IrBiSe (P21/c)

The starting structure is a calculated one from the Alexandria database (agm003603762).

VASP relaxed the cell in r2SCAN, with PBE PAW potentials (Se, Ir, Bi_d), a 450 eV cutoff, Gaussian smearing of 0.1 eV. That geometry also served for BEEF-vdW (VASP). A copy was also relaxed with PBEsol (VASP) and the machine-learned potential PET-MAD-S 1.6.

Computing times, on virtual CPUs of a shared Intel Xeon server
Method | k-points | One run
r2SCAN (VASP) | 5×5×5 | 2.1 min on 6 CPUs
PBEsol (VASP) | 5×5×5 | 3.8 min on 2 CPUs
BEEF-vdW (VASP) | 5×5×5 | 4 min on 2 CPUs
PET-MAD-S 1.6 | n/a | under 1 s on 1 CPU
One run is the wall time to compute the 12-atom cell from scratch, at fixed geometry with those k-points, plus any analysis of its bands, orbitals and charges, which differs between methods.

BEEF-vdW is a GGA with nonlocal correlation for dispersion forces, fitted with surface chemistry in mind. The density of states is a broadened average over interpolated bands, and can be 20% or more from the value at the Fermi level itself.

The crystal is monoclinic, P21/c (No. 14), with a = 6.582 Å, b = 6.345 Å, c = 6.598 Å, β = 104.9°. Its sites are Se 4e (0.360, 0.127, 0.142); Ir 4e (0.268, 0.486, 0.257); Bi 4e (0.855, 0.368, 0.141).

Method | Formation energy (eV/atom) | Volume per atom (Å³) | Bulk modulus (GPa) | Density of states within 0.4 eV of E_F (states/eV per atom)
r2SCAN | −0.299 | 22.19 | n/a | 0.13
PBEsol | −0.233 | 21.75 | n/a | 0.18
PET-MAD-S 1.6 | −0.300 | 22.20 | 121 | n/a
BEEF-vdW | n/a | n/a | n/a | 0.18

It has no band gap in r2SCAN.

A sample of this composition has been made, with a cell that fits P213 (quoted by Garcia i Sobany, 2009).

At 0 K, PET-MAD-S 1.6 finds no imaginary vibration at the zone centre.